Relaxed structures: In2PAs

In In2PAs, one P atom in 7 was replaced by Si or Sn. All runs used one cell of 28 atoms, in which the atoms and the lattice relaxed.

In2PAs (R-3m), relaxed in PBE (VASP):
{"group": "R-3m", "cell": {"a": 3.965, "c": 19.838}, "sites": [["As", "3a", 0, 0, 0], ["In", "6c", 0, 0, 0.2457], ["P", "3b", 0, 0, 0.5]]}

Si substituting for P in In2PAs (R-3m), 1 in 7, relaxed in PBE (VASP):
{"group": "R-3", "cell": {"a": 10.538, "c": 19.765}, "sites": [["As", "3b", 0, 0, 0.5], ["As", "18f", 0.0489, 0.2399, 0.1673], ["In", "6c", 0, 0, 0.2532], ["In", "18f", 0.0448, 0.2366, 0.412], ["In", "18f", 0.05, 0.2434, 0.9201], ["P", "18f", 0.0449, 0.2352, 0.6668], ["Si", "3a", 0, 0, 0]]}

Sn substituting for P in In2PAs (R-3m), 1 in 7, relaxed in PBE (VASP):
{"group": "R-3", "cell": {"a": 10.733, "c": 19.467}, "sites": [["As", "3b", 0, 0, 0.5], ["As", "18f", 0.0538, 0.2336, 0.1613], ["In", "6c", 0, 0, 0.2523], ["In", "18f", 0.0404, 0.2342, 0.4135], ["In", "18f", 0.0613, 0.2705, 0.917], ["P", "18f", 0.038, 0.2325, 0.6661], ["Sn", "3a", 0, 0, 0]]}
